Relaxed structures: SrCu2O2

In SrCu2O2, a fraction x of the Sr atoms was replaced by Ca. Every composition used one cell of 10 atoms with 2 of these sites, and the atoms and the lattice relaxed.

SrCaCu4O4 (I-4m2), relaxed in PBEsol (GPAW):
{"group": "I-4m2", "cell": {"a": 5.321, "c": 9.648}, "sites": [["Ca", "2d", 0, 0.5, 0.75], ["Cu", "8i", 0, 0.2476, 0.1167], ["O", "4e", 0, 0, 0.2502], ["O", "4f", 0, 0.5, 0.5156], ["Sr", "2b", 0, 0, 0.5]]}

SrCaCu4O4 (I-4m2), relaxed in r2SCAN (VASP):
{"group": "I-4m2", "cell": {"a": 5.365, "c": 9.675}, "sites": [["Ca", "2d", 0, 0.5, 0.75], ["Cu", "8i", 0, 0.2477, 0.1167], ["O", "4e", 0, 0, 0.2481], ["O", "4f", 0, 0.5, 0.5136], ["Sr", "2b", 0, 0, 0.5]]}

CaCu2O2 (I41/amd), relaxed in HSE06 (VASP):
{"group": "I4_1/amd", "origin": 2, "cell": {"a": 5.3, "c": 9.515}, "sites": [["Ca", "4b", 0, 0.25, 0.375], ["Cu", "8c", 0, 0, 0], ["O", "8e", 0, 0.25, 0.1358]]}
